Relaxed structures from a DFT study of As on Mo's site in MoTe2 (P63/mmc)

They can include metastable forms and reference structures, such as a clean host or a free molecule. Learned potentials proposed many of the starting structures, and made any amorphous part.

A periodic cell (AsMo17Te36, charge +1), relaxed in r2SCAN+rVV10:
54
Lattice="10.6266 0 0 5.3133 9.2029 0 0 0 14.1809" pbc="T T T"
Te 5.314 1.007 1.643
Te 1.877 0.848 1.688
Te 7.066 4.103 1.748
Te 10.526 4.279 1.682
Te 5.316 7.121 1.745
Te 12.379 7.174 1.656
Te 3.508 4.075 1.789
Te 8.92 7.198 1.753
Te 8.92 1.054 2.16
Mo 3.623 1.937 3.548
As 11.558 2.592 3.535
Mo 8.822 5.184 3.55
Mo 12.332 5.232 3.548
Mo 7.126 8.108 3.545
Mo 6.862 2.089 3.563
Mo 5.328 5.11 3.551
Mo 14.108 7.959 3.564
Mo 10.7 8.235 3.553
Te 8.887 1.036 5.012
Te 3.504 4.073 5.307
Te 8.914 7.196 5.346
Te 1.862 0.851 5.395
Te 7.067 4.11 5.359
Te 10.524 4.257 5.405
Te 5.325 7.118 5.361
Te 5.296 1.005 5.464
Te 12.369 7.162 5.454
Te 3.533 2.044 8.836
Te 7.087 2.037 8.832
Te 10.615 2.039 8.833
Te 5.306 5.106 8.834
Te 8.849 5.109 8.838
Te 12.391 5.106 8.835
Te 7.076 8.176 8.837
Te 10.624 8.181 8.841
Te 14.166 8.183 8.829
Mo 1.766 1.027 10.627
Mo 5.316 1.031 10.626
Mo 8.855 1.023 10.627
Mo 3.54 4.091 10.627
Mo 7.083 4.087 10.626
Mo 10.626 4.088 10.628
Mo 5.31 7.159 10.626
Mo 8.856 7.161 10.627
Mo 12.404 7.159 10.625
Te 3.534 2.043 12.419
Te 7.084 2.039 12.423
Te 10.614 2.039 12.422
Te 5.306 5.107 12.419
Te 8.846 5.108 12.416
Te 12.393 5.108 12.419
Te 7.077 8.175 12.417
Te 10.626 8.179 12.413
Te 14.165 8.182 12.421

A periodic cell (AsMo17Te36, charge +1, net moment 2 μB), relaxed in r2SCAN+rVV10:
54
Lattice="10.6266 0 0 5.3133 9.2029 0 0 0 14.1809" pbc="T T T"
Te 1.929 0.846 1.618
Te 10.55 4.323 1.619
Te 5.35 1.015 1.697
Te 3.541 4.092 1.73
Te 8.911 7.197 1.672
Te 12.406 7.202 1.707
Te 7.082 4.065 1.76
Te 5.29 7.16 1.76
Te 9.006 1.105 2.19
As 11.469 2.536 3.421
Mo 3.608 2.012 3.523
Mo 5.327 5.112 3.542
Mo 8.8 5.232 3.523
Mo 12.394 5.18 3.522
Mo 7.155 8.069 3.521
Mo 6.938 2.042 3.607
Mo 14.102 8.049 3.611
Mo 10.637 8.197 3.552
Te 1.813 0.883 5.333
Te 3.528 4.084 5.327
Te 7.081 4.105 5.349
Te 10.522 4.196 5.335
Te 8.729 0.943 5.377
Te 5.256 1.005 5.433
Te 5.328 7.135 5.351
Te 12.35 7.12 5.424
Te 8.884 7.18 5.389
Te 3.532 2.044 8.836
Te 7.084 2.042 8.831
Te 10.625 2.044 8.832
Te 5.308 5.109 8.833
Te 8.854 5.11 8.841
Te 12.391 5.105 8.836
Te 7.079 8.18 8.842
Te 10.621 8.179 8.843
Te 14.168 8.181 8.829
Mo 1.768 1.027 10.633
Mo 5.316 1.031 10.626
Mo 8.857 1.024 10.622
Mo 3.542 4.092 10.626
Mo 7.083 4.087 10.626
Mo 10.627 4.088 10.633
Mo 5.309 7.159 10.628
Mo 8.854 7.16 10.631
Mo 12.404 7.16 10.625
Te 3.541 2.046 12.419
Te 7.089 2.039 12.424
Te 10.615 2.039 12.428
Te 5.31 5.109 12.421
Te 8.845 5.108 12.417
Te 12.399 5.112 12.418
Te 7.076 8.176 12.418
Te 10.629 8.181 12.413
Te 14.165 8.187 12.423

A periodic cell (AsMo17Te36, charge -1), relaxed in r2SCAN+rVV10:
54
Lattice="10.6266 0 0 5.3133 9.2029 0 0 0 14.1809" pbc="T T T"
Te 1.902 0.839 1.59
Te 10.527 4.305 1.593
Te 5.342 1.008 1.707
Te 3.494 4.067 1.73
Te 8.882 7.181 1.694
Te 12.395 7.2 1.723
Te 7.057 4.048 1.772
Te 5.259 7.151 1.775
Te 9.011 1.114 2.21
As 11.405 2.499 3.385
Mo 3.571 1.974 3.507
Mo 5.275 5.083 3.536
Mo 8.802 5.195 3.51
Mo 12.336 5.164 3.508
Mo 7.125 8.089 3.508
Mo 10.62 8.189 3.549
Mo 6.945 2.023 3.61
Mo 14.088 8.075 3.617
Te 1.766 0.877 5.311
Te 3.475 4.056 5.306
Te 7.059 4.096 5.328
Te 10.491 4.155 5.318
Te 5.307 7.123 5.33
Te 8.861 7.165 5.348
Te 5.25 0.998 5.418
Te 12.338 7.117 5.405
Te 8.638 0.896 5.542
Te 3.522 2.037 8.846
Te 7.066 2.042 8.841
Te 10.614 2.037 8.844
Te 5.299 5.104 8.847
Te 12.379 5.1 8.846
Te 14.158 8.168 8.837
Te 8.841 5.104 8.852
Te 7.069 8.169 8.852
Te 10.608 8.173 8.852
Mo 1.761 1.016 10.646
Mo 5.303 1.025 10.642
Mo 8.839 1.015 10.628
Mo 3.53 4.084 10.639
Mo 7.07 4.08 10.647
Mo 10.615 4.085 10.647
Mo 5.297 7.151 10.647
Mo 8.842 7.152 10.648
Mo 12.393 7.154 10.638
Te 3.529 2.04 12.434
Te 7.079 2.029 12.442
Te 10.603 2.031 12.436
Te 5.297 5.102 12.441
Te 8.835 5.101 12.435
Te 12.389 5.107 12.432
Te 7.065 8.169 12.437
Te 10.619 8.174 12.43
Te 14.153 8.183 12.44

A periodic cell (AsMo17Te36, charge -1, net moment 2 μB), relaxed in r2SCAN+rVV10:
54
Lattice="10.6266 0 0 5.3133 9.2029 0 0 0 14.1809" pbc="T T T"
Te 1.854 0.879 1.656
Te 5.284 1.01 1.683
Te 10.547 4.247 1.651
Te 12.367 7.149 1.699
Te 8.889 7.187 1.711
Te 3.513 4.079 1.769
Te 7.081 4.086 1.767
Te 5.309 7.145 1.762
Te 8.822 0.998 1.863
Mo 3.567 1.981 3.544
Mo 6.952 2.025 3.535
Mo 5.303 5.102 3.542
Mo 8.829 5.211 3.543
Mo 12.344 5.162 3.547
Mo 7.145 8.1 3.545
Mo 14.101 8.072 3.535
Mo 10.645 8.207 3.541
As 11.383 2.495 3.56
Te 8.844 1.014 5.183
Te 3.518 4.08 5.321
Te 7.082 4.082 5.315
Te 5.305 7.147 5.32
Te 1.87 0.875 5.442
Te 5.295 1.009 5.394
Te 10.546 4.258 5.449
Te 8.895 7.185 5.374
Te 12.375 7.161 5.383
Te 3.528 2.04 8.839
Te 7.074 2.032 8.833
Te 10.61 2.036 8.837
Te 5.298 5.103 8.836
Te 8.835 5.104 8.84
Te 12.385 5.103 8.836
Te 7.065 8.167 8.838
Te 10.612 8.175 8.845
Te 14.156 8.178 8.829
Mo 1.761 1.015 10.63
Mo 5.305 1.026 10.635
Mo 8.842 1.016 10.633
Mo 3.529 4.085 10.632
Mo 7.073 4.078 10.632
Mo 10.614 4.089 10.632
Mo 5.297 7.154 10.633
Mo 8.84 7.151 10.632
Mo 12.395 7.151 10.629
Te 3.524 2.038 12.427
Te 7.076 2.033 12.436
Te 10.611 2.036 12.427
Te 5.298 5.102 12.428
Te 8.836 5.104 12.425
Te 12.385 5.104 12.425
Te 7.067 8.169 12.424
Te 10.615 8.171 12.419
Te 14.154 8.175 12.432

A periodic cell (AsMo17Te36, charge -3), relaxed in r2SCAN+rVV10:
54
Lattice="10.6266 0 0 5.3133 9.2029 0 0 0 14.1809" pbc="T T T"
Te 1.964 0.996 1.641
Te 8.699 0.993 1.649
Te 5.347 1 1.659
Te 12.387 7.177 1.703
Te 3.488 4.075 1.81
Te 7.069 4.108 1.763
Te 10.61 4.123 1.753
Te 5.313 7.171 1.764
Te 8.875 7.15 1.765
As 10.664 1.173 3.542
Mo 3.703 1.948 3.548
Mo 6.954 2.041 3.54
Mo 5.294 5.13 3.544
Mo 8.84 5.138 3.544
Mo 12.335 5.224 3.543
Mo 7.135 8.211 3.544
Mo 10.665 8.216 3.544
Mo 14.101 8.161 3.548
Te 3.488 4.076 5.28
Te 7.07 4.105 5.32
Te 10.608 4.112 5.328
Te 8.875 7.149 5.322
Te 5.315 7.171 5.331
Te 1.962 0.992 5.444
Te 5.355 0.996 5.429
Te 8.702 0.996 5.438
Te 12.384 7.17 5.387
Te 3.545 2.05 8.843
Te 7.081 2.05 8.85
Te 10.627 2.051 8.843
Te 5.306 5.118 8.825
Te 8.856 5.111 8.824
Te 12.389 5.11 8.831
Te 7.082 8.174 8.839
Te 10.623 8.183 8.846
Te 14.168 8.184 8.835
Mo 1.779 1.025 10.636
Mo 5.31 1.031 10.644
Mo 8.861 1.024 10.637
Mo 3.545 4.098 10.637
Mo 7.079 4.11 10.633
Mo 10.619 4.104 10.642
Mo 8.854 7.147 10.638
Mo 5.309 7.155 10.635
Mo 12.404 7.158 10.634
Te 3.539 2.05 12.437
Te 10.628 2.048 12.434
Te 7.087 2.053 12.432
Te 5.309 5.117 12.446
Te 12.392 5.112 12.441
Te 7.08 8.174 12.431
Te 10.624 8.173 12.431
Te 14.168 8.18 12.433
Te 8.847 5.109 12.451

A periodic cell (AsMo17Te36, charge -2, net moment 1 μB), relaxed in r2SCAN+rVV10:
54
Lattice="10.6266 0 0 5.3133 9.2029 0 0 0 14.1809" pbc="T T T"
Te 1.879 0.863 1.617
Te 10.541 4.275 1.614
Te 5.32 1.011 1.713
Te 8.882 7.184 1.708
Te 12.386 7.173 1.727
Te 3.508 4.072 1.767
Te 7.074 4.061 1.786
Te 5.281 7.154 1.786
Te 8.89 1.042 1.97
Mo 3.558 1.968 3.53
As 11.339 2.467 3.464
Mo 8.821 5.21 3.537
Mo 12.329 5.154 3.531
Mo 7.141 8.095 3.54
Mo 6.965 2.005 3.584
Mo 5.292 5.094 3.551
Mo 14.086 8.095 3.589
Mo 10.634 8.196 3.553
Te 3.491 4.063 5.31
Te 7.078 4.081 5.321
Te 5.302 7.144 5.327
Te 1.811 0.888 5.395
Te 5.272 1.003 5.404
Te 10.526 4.196 5.403
Te 12.356 7.132 5.391
Te 8.879 7.174 5.375
Te 8.709 0.933 5.46
Te 3.532 2.042 8.839
Te 7.077 2.041 8.831
Te 10.618 2.041 8.844
Te 5.308 5.11 8.847
Te 8.845 5.109 8.84
Te 12.389 5.105 8.838
Te 7.074 8.173 8.842
Te 10.617 8.179 8.847
Te 14.163 8.178 8.823
Mo 1.773 1.016 10.637
Mo 5.31 1.033 10.639
Mo 8.84 1.013 10.628
Mo 3.534 4.085 10.635
Mo 7.085 4.082 10.642
Mo 10.619 4.098 10.639
Mo 5.302 7.165 10.643
Mo 8.845 7.152 10.638
Mo 12.405 7.156 10.63
Te 3.533 2.043 12.434
Te 7.085 2.034 12.444
Te 10.613 2.038 12.427
Te 5.304 5.108 12.433
Te 8.843 5.109 12.434
Te 12.395 5.11 12.429
Te 7.075 8.173 12.434
Te 10.624 8.175 12.422
Te 14.157 8.185 12.441

A periodic cell (AsMo17Te36, net moment 1 μB), relaxed in r2SCAN+rVV10:
54
Lattice="10.6266 0 0 5.3133 9.2029 0 0 0 14.1809" pbc="T T T"
Te 1.94 0.851 1.599
Te 10.563 4.325 1.6
Te 5.37 1.022 1.707
Te 3.536 4.088 1.735
Te 8.922 7.201 1.694
Te 12.423 7.214 1.719
Te 7.088 4.071 1.773
Te 5.298 7.159 1.772
Te 9.029 1.12 2.204
As 11.449 2.522 3.394
Mo 3.605 1.997 3.518
Mo 5.315 5.104 3.544
Mo 8.83 5.219 3.52
Mo 12.378 5.182 3.516
Mo 7.159 8.095 3.518
Mo 6.962 2.046 3.617
Mo 14.121 8.069 3.62
Mo 10.654 8.207 3.555
Te 1.811 0.89 5.33
Te 3.517 4.078 5.313
Te 7.089 4.118 5.343
Te 10.53 4.187 5.333
Te 5.343 7.133 5.345
Te 8.726 0.941 5.411
Te 5.259 1.012 5.434
Te 12.359 7.119 5.421
Te 8.895 7.183 5.368
Te 3.539 2.049 8.836
Te 7.088 2.048 8.83
Te 10.632 2.049 8.833
Te 5.316 5.113 8.833
Te 8.859 5.115 8.84
Te 12.397 5.109 8.836
Te 7.086 8.182 8.84
Te 10.627 8.185 8.841
Te 14.174 8.183 8.827
Mo 1.776 1.029 10.634
Mo 5.321 1.034 10.628
Mo 8.863 1.028 10.62
Mo 3.549 4.096 10.627
Mo 7.089 4.091 10.629
Mo 10.633 4.094 10.634
Mo 5.316 7.162 10.629
Mo 8.861 7.164 10.632
Mo 12.409 7.165 10.625
Te 3.547 2.05 12.421
Te 7.096 2.042 12.425
Te 10.622 2.043 12.427
Te 5.316 5.113 12.424
Te 8.851 5.113 12.419
Te 12.406 5.117 12.418
Te 7.083 8.178 12.42
Te 10.635 8.184 12.417
Te 14.172 8.191 12.423

A periodic cell (AsMo17Te36, net moment 3 μB), relaxed in r2SCAN+rVV10:
54
Lattice="10.6266 0 0 5.3133 9.2029 0 0 0 14.1809" pbc="T T T"
Te 1.879 0.875 1.673
Te 5.302 1.009 1.694
Te 10.555 4.268 1.671
Te 8.896 7.189 1.689
Te 12.378 7.163 1.704
Te 3.538 4.09 1.759
Te 7.09 4.082 1.768
Te 5.311 7.155 1.766
Te 8.84 1.006 1.887
Mo 3.595 2.011 3.549
As 11.417 2.511 3.547
Mo 5.325 5.114 3.549
Mo 8.81 5.24 3.55
Mo 6.956 2.026 3.551
Mo 12.39 5.172 3.55
Mo 7.162 8.072 3.551
Mo 14.099 8.069 3.553
Mo 10.636 8.196 3.551
Te 8.835 1.005 5.223
Te 3.539 4.089 5.339
Te 7.09 4.082 5.33
Te 5.311 7.154 5.336
Te 1.878 0.877 5.426
Te 5.3 1.009 5.406
Te 10.553 4.262 5.427
Te 8.896 7.186 5.412
Te 12.377 7.16 5.398
Te 3.539 2.046 8.837
Te 7.087 2.04 8.831
Te 10.622 2.043 8.832
Te 5.31 5.11 8.833
Te 8.85 5.11 8.84
Te 12.396 5.109 8.836
Te 7.077 8.177 8.84
Te 10.625 8.182 8.843
Te 14.168 8.184 8.829
Mo 1.771 1.026 10.629
Mo 5.317 1.031 10.631
Mo 8.857 1.024 10.629
Mo 3.544 4.092 10.629
Mo 7.083 4.088 10.628
Mo 10.628 4.092 10.629
Mo 5.309 7.159 10.63
Mo 8.855 7.159 10.63
Mo 12.405 7.16 10.628
Te 3.538 2.046 12.423
Te 7.087 2.041 12.428
Te 10.622 2.043 12.426
Te 5.311 5.11 12.425
Te 8.849 5.109 12.419
Te 12.397 5.11 12.421
Te 7.079 8.177 12.419
Te 10.627 8.179 12.417
Te 14.166 8.183 12.427

A periodic cell (AsMo17Te36, charge -1), relaxed in r2SCAN+rVV10 with forces of up to 0.15 eV/Å left:
54
Lattice="10.6266 0 0 5.3133 9.2029 0 0 0 14.1809" pbc="T T T"
Te 1.845 0.875 1.712
Te 5.293 1.015 1.691
Te 8.767 0.967 1.724
Te 10.53 4.247 1.71
Te 8.887 7.188 1.711
Te 12.376 7.152 1.708
Te 3.513 4.077 1.757
Te 7.085 4.079 1.778
Te 5.303 7.151 1.772
Mo 6.983 1.995 3.527
Mo 5.293 5.096 3.546
Mo 14.098 8.111 3.531
Mo 10.626 8.197 3.543
Mo 3.58 1.997 3.551
As 11.385 2.494 3.577
Mo 8.828 5.224 3.555
Mo 12.362 5.158 3.553
Mo 7.15 8.097 3.551
Te 8.858 1.018 5.204
Te 3.516 4.078 5.342
Te 7.084 4.068 5.307
Te 5.296 7.155 5.315
Te 1.881 0.868 5.414
Te 5.311 1.017 5.386
Te 10.538 4.269 5.426
Te 8.892 7.19 5.389
Te 12.388 7.165 5.372
Te 3.527 2.039 8.836
Te 7.076 2.029 8.825
Te 10.608 2.034 8.843
Te 5.3 5.104 8.842
Te 8.839 5.104 8.834
Te 12.384 5.102 8.835
Te 7.067 8.171 8.836
Te 10.614 8.175 8.848
Te 14.152 8.179 8.822
Mo 1.766 1.013 10.631
Mo 5.305 1.031 10.632
Mo 8.832 1.009 10.634
Mo 3.524 4.081 10.632
Mo 7.081 4.072 10.629
Mo 10.614 4.095 10.632
Mo 8.835 7.149 10.63
Mo 12.4 7.148 10.63
Mo 5.296 7.165 10.629
Te 3.525 2.038 12.429
Te 7.073 2.032 12.44
Te 10.609 2.036 12.423
Te 5.301 5.105 12.418
Te 8.836 5.104 12.425
Te 12.385 5.103 12.429
Te 7.068 8.172 12.427
Te 10.614 8.171 12.415
Te 14.153 8.174 12.438

A periodic cell (AsMo17Te36, charge -2, net moment 1 μB), relaxed in r2SCAN+rVV10:
54
Lattice="10.6266 0 0 5.3133 9.2029 0 0 0 14.1809" pbc="T T T"
Te 1.843 0.901 1.648
Te 10.542 4.253 1.644
Te 5.286 1.026 1.688
Te 8.776 0.987 1.724
Te 8.881 7.203 1.69
Te 12.373 7.164 1.707
Te 3.507 4.087 1.754
Te 7.086 4.08 1.771
Te 5.297 7.165 1.763
Mo 3.558 1.999 3.535
Mo 6.979 2.001 3.523
As 11.332 2.482 3.547
Mo 5.291 5.108 3.532
Mo 8.829 5.243 3.533
Mo 12.341 5.157 3.536
Mo 7.148 8.107 3.535
Mo 14.094 8.123 3.527
Mo 10.625 8.213 3.531
Te 8.82 1.01 5.264
Te 3.51 4.088 5.313
Te 7.086 4.077 5.29
Te 5.292 7.167 5.302
Te 1.861 0.896 5.427
Te 5.296 1.026 5.371
Te 10.542 4.263 5.438
Te 8.883 7.198 5.377
Te 12.378 7.169 5.353
Te 3.525 2.035 8.819
Te 7.07 2.024 8.807
Te 10.603 2.029 8.823
Te 5.296 5.099 8.822
Te 8.833 5.099 8.817
Te 12.379 5.097 8.815
Te 7.062 8.165 8.816
Te 10.609 8.172 8.827
Te 14.149 8.173 8.802
Mo 1.762 1.007 10.614
Mo 5.302 1.024 10.619
Mo 8.829 1.005 10.616
Mo 3.523 4.079 10.615
Mo 7.075 4.068 10.613
Mo 10.61 4.09 10.615
Mo 8.833 7.146 10.614
Mo 12.394 7.145 10.61
Mo 5.293 7.157 10.614
Te 3.522 2.034 12.414
Te 7.071 2.027 12.426
Te 10.606 2.031 12.408
Te 5.299 5.1 12.408
Te 8.833 5.1 12.411
Te 12.383 5.101 12.412
Te 7.065 8.167 12.412
Te 10.612 8.165 12.404
Te 14.149 8.17 12.421

A periodic cell (AsMo37Te76, charge +1, net moment 2 μB), relaxed in r2SCAN+rVV10:
114
Lattice="-12.3977 -9.2029 0 -14.1688 6.1353 0 -7.0844 0 -14.1809" pbc="T T T"
Te -19.547 -4.836 -12.556
Te -31.665 -2.238 -12.562
Te -15.902 -5.093 -12.489
Te -28.269 -2.051 -12.455
Te -17.682 -1.996 -12.457
Te -10.653 -2.032 -12.457
Te -21.273 -1.915 -12.471
Te -12.401 1.006 -12.452
Te -17.611 4.019 -12.483
Te -26.529 -5.121 -12.42
Te -23.014 -5.122 -12.394
Te -24.774 -2.029 -12.437
Te -14.145 -2.036 -12.412
Te -26.549 1.029 -12.436
Te -19.465 1.048 -12.427
Te -15.906 1.009 -12.44
Te -23.036 1.073 -12.428
Te -21.265 4.11 -12.393
Te -8.73 1.097 -12.001
As -18.636 -6.677 -10.792
Mo -15.86 -7.139 -10.676
Mo -17.656 -4.037 -10.674
Mo -21.288 -3.91 -10.652
Mo -19.344 4.989 -10.654
Mo -28.319 -4.098 -10.64
Mo -24.78 -4.063 -10.627
Mo -14.158 -4.103 -10.642
Mo -8.96 -1.145 -10.566
Mo -26.54 -1.015 -10.635
Mo -23.031 -0.965 -10.631
Mo -19.47 -1.007 -10.64
Mo -15.931 -1.015 -10.63
Mo -12.367 -1.003 -10.606
Mo -17.663 2.034 -10.635
Mo -14.154 2.022 -10.622
Mo -10.784 2.03 -10.566
Mo -24.813 2.081 -10.622
Mo -21.247 2.052 -10.626
Te -17.625 -8.325 -8.872
Te -19.569 -4.979 -8.877
Te -23.011 -5.075 -8.839
Te -15.933 -5.113 -8.84
Te -12.399 -5.116 -8.83
Te -14.168 -2.059 -8.839
Te -28.316 -2.041 -8.841
Te -24.782 -2.022 -8.825
Te -17.701 -2.042 -8.834
Te -21.262 -1.937 -8.81
Te -8.993 0.948 -8.806
Te -19.457 1.034 -8.84
Te -15.927 1.007 -8.818
Te -23.031 1.063 -8.825
Te -17.626 4.039 -8.804
Te -21.22 4.092 -8.841
Te -14.145 4.094 -8.84
Te -10.691 -2.084 -8.74
Te -12.466 0.998 -8.742
Te -19.476 -7.159 -5.345
Te -15.937 -7.156 -5.341
Te -12.394 -7.155 -5.338
Te -24.796 -4.088 -5.338
Te -21.249 -4.086 -5.347
Te -17.707 -4.093 -5.342
Te -14.169 -4.09 -5.335
Te -10.628 -4.093 -5.339
Te -23.025 -1.021 -5.341
Te -19.477 -1.02 -5.344
Te -15.938 -1.022 -5.341
Te -12.401 -1.024 -5.339
Te -8.851 -1.021 -5.347
Te -5.305 -1.02 -5.341
Te -21.249 2.045 -5.348
Te -17.707 2.048 -5.34
Te -10.621 2.044 -5.347
Te -14.171 2.052 -5.338
Te -15.935 5.116 -5.34
Mo -23.018 -5.112 -3.551
Mo -7.08 -2.045 -3.551
Mo -14.166 -8.178 -3.545
Mo -19.479 -5.113 -3.548
Mo -15.94 -5.117 -3.54
Mo -12.396 -5.112 -3.537
Mo -8.849 -5.109 -3.549
Mo -24.792 -2.043 -3.54
Mo -21.249 -2.042 -3.55
Mo -17.708 -2.047 -3.546
Mo -14.17 -2.043 -3.541
Mo -10.623 -2.043 -3.55
Mo -19.479 1.025 -3.548
Mo -15.939 1.024 -3.543
Mo -12.396 1.025 -3.549
Mo -8.85 1.022 -3.55
Mo -5.307 1.025 -3.543
Mo -17.704 4.094 -3.542
Mo -14.17 4.094 -3.539
Te -24.789 -4.095 -1.751
Te -21.249 -4.088 -1.754
Te -10.618 -4.086 -1.752
Te -7.079 -4.087 -1.751
Te -23.017 -1.016 -1.752
Te -19.479 -1.02 -1.752
Te -12.393 -1.019 -1.751
Te -8.851 -1.022 -1.754
Te -5.313 -1.022 -1.751
Te -10.622 2.043 -1.756
Te -7.082 2.046 -1.75
Te -15.932 -7.161 -1.74
Te -12.397 -7.159 -1.741
Te -17.712 -4.091 -1.747
Te -14.172 -4.087 -1.746
Te -15.943 -1.02 -1.747
Te -17.71 2.047 -1.749
Te -14.166 2.046 -1.746
Te -15.938 5.123 -1.74

A periodic cell (AsMo37Te76, charge -1), relaxed in r2SCAN+rVV10:
114
Lattice="-12.3977 -9.2029 0 -14.1688 6.1353 0 -7.0844 0 -14.1809" pbc="T T T"
Te -19.572 -4.841 -12.584
Te -31.685 -2.254 -12.586
Te -15.949 -5.119 -12.477
Te -28.285 -2.073 -12.477
Te -17.71 -1.995 -12.474
Te -21.298 -1.925 -12.479
Te -15.923 0.99 -12.456
Te -17.628 4.003 -12.484
Te -26.544 -5.14 -12.434
Te -23.029 -5.15 -12.415
Te -14.177 -2.057 -12.432
Te -24.794 -2.043 -12.439
Te -10.663 -2.041 -12.431
Te -26.585 1.012 -12.447
Te -19.489 1.048 -12.439
Te -12.41 0.999 -12.431
Te -23.061 1.069 -12.44
Te -21.293 4.112 -12.414
Te -8.702 1.114 -12.004
As -18.659 -6.682 -10.815
Mo -15.877 -7.202 -10.691
Mo -28.323 -4.108 -10.654
Mo -14.191 -4.113 -10.655
Mo -17.72 -4.019 -10.691
Mo -21.322 -3.935 -10.678
Mo -19.492 -1.004 -10.656
Mo -19.382 4.98 -10.678
Mo -24.792 -4.088 -10.642
Mo -8.938 -1.106 -10.578
Mo -26.573 -1.033 -10.646
Mo -23.05 -0.964 -10.644
Mo -15.954 -1.034 -10.642
Mo -12.422 -1.032 -10.615
Mo -24.85 2.048 -10.636
Mo -17.674 2.008 -10.648
Mo -14.189 2.009 -10.637
Mo -10.741 2.023 -10.578
Mo -21.271 2.056 -10.642
Te -17.68 -8.334 -8.905
Te -23.021 -5.096 -8.855
Te -15.984 -5.141 -8.881
Te -19.605 -5.011 -8.905
Te -19.485 1.031 -8.858
Te -21.241 4.093 -8.855
Te -14.156 4.077 -8.853
Te -12.435 -5.132 -8.843
Te -28.339 -2.064 -8.845
Te -14.201 -2.079 -8.844
Te -10.693 -2.078 -8.788
Te -24.802 -2.039 -8.848
Te -21.284 -1.957 -8.839
Te -17.734 -2.045 -8.846
Te -15.941 0.988 -8.828
Te -12.458 0.992 -8.787
Te -23.054 1.062 -8.84
Te -17.651 4.028 -8.836
Te -9.044 0.917 -8.666
Te -19.477 -7.158 -5.355
Te -15.939 -7.156 -5.353
Te -21.251 -4.086 -5.354
Te -17.709 -4.093 -5.353
Te -19.477 -1.019 -5.353
Te -15.938 -1.019 -5.35
Te -12.398 -1.021 -5.351
Te -8.848 -1.028 -5.358
Te -21.249 2.048 -5.355
Te -10.627 2.053 -5.358
Te -12.393 -7.155 -5.347
Te -24.795 -4.088 -5.347
Te -14.17 -4.088 -5.345
Te -10.628 -4.09 -5.349
Te -23.024 -1.021 -5.35
Te -5.306 -1.02 -5.348
Te -17.708 2.051 -5.348
Te -14.171 2.053 -5.346
Te -15.937 5.118 -5.347
Mo -14.167 -8.175 -3.552
Mo -23.02 -5.109 -3.551
Mo -19.48 -5.111 -3.555
Mo -8.849 -5.109 -3.557
Mo -21.248 -2.042 -3.556
Mo -17.708 -2.046 -3.555
Mo -14.169 -2.041 -3.55
Mo -10.622 -2.042 -3.556
Mo -7.078 -2.046 -3.551
Mo -19.479 1.026 -3.554
Mo -15.94 1.026 -3.551
Mo -12.396 1.028 -3.555
Mo -8.855 1.021 -3.565
Mo -15.941 -5.116 -3.549
Mo -12.396 -5.11 -3.547
Mo -24.792 -2.043 -3.547
Mo -5.307 1.026 -3.55
Mo -17.705 4.096 -3.547
Mo -14.171 4.096 -3.546
Te -24.791 -4.093 -1.754
Te -21.248 -4.087 -1.757
Te -17.711 -4.09 -1.755
Te -14.172 -4.085 -1.755
Te -10.618 -4.085 -1.759
Te -7.08 -4.09 -1.755
Te -23.017 -1.015 -1.76
Te -19.477 -1.02 -1.758
Te -15.942 -1.018 -1.755
Te -12.394 -1.018 -1.758
Te -8.851 -1.019 -1.76
Te -5.311 -1.019 -1.753
Te -17.71 2.049 -1.754
Te -14.167 2.047 -1.753
Te -10.621 2.042 -1.761
Te -7.086 2.046 -1.76
Te -15.934 -7.159 -1.745
Te -12.396 -7.156 -1.749
Te -15.939 5.126 -1.744
